Relaxed structures: SnAg2In

In SnAg2In at 12 GPa, every In atom was replaced by Cu, Ga or Cd. Each began in the structure of SnAg2In, and the atoms and the lattice relaxed at 12 GPa within its symmetry.

SnAg2In (Fm-3m), at 12 GPa, relaxed in PBE (VASP):
{"group": "Fm-3m", "cell": {"a": 6.765}, "sites": [["Ag", "8c", 0.25, 0.25, 0.25], ["In", "4a", 0, 0, 0], ["Sn", "4b", 0, 0, 0.5]]}

SnAg2Cu (Fm-3m), at 12 GPa, relaxed in PBE (VASP):
{"group": "Fm-3m", "cell": {"a": 6.383}, "sites": [["Ag", "8c", 0.25, 0.25, 0.25], ["Cu", "4a", 0, 0, 0], ["Sn", "4b", 0, 0, 0.5]]}

SnAg2Ga (Fm-3m), at 12 GPa, relaxed in PBE (VASP):
{"group": "Fm-3m", "cell": {"a": 6.606}, "sites": [["Ag", "8c", 0.25, 0.25, 0.25], ["Ga", "4a", 0, 0, 0], ["Sn", "4b", 0, 0, 0.5]]}

SnAg2Cd (Fm-3m), at 12 GPa, relaxed in PBE (VASP):
{"group": "Fm-3m", "cell": {"a": 6.667}, "sites": [["Ag", "8c", 0.25, 0.25, 0.25], ["Cd", "4a", 0, 0, 0], ["Sn", "4b", 0, 0, 0.5]]}
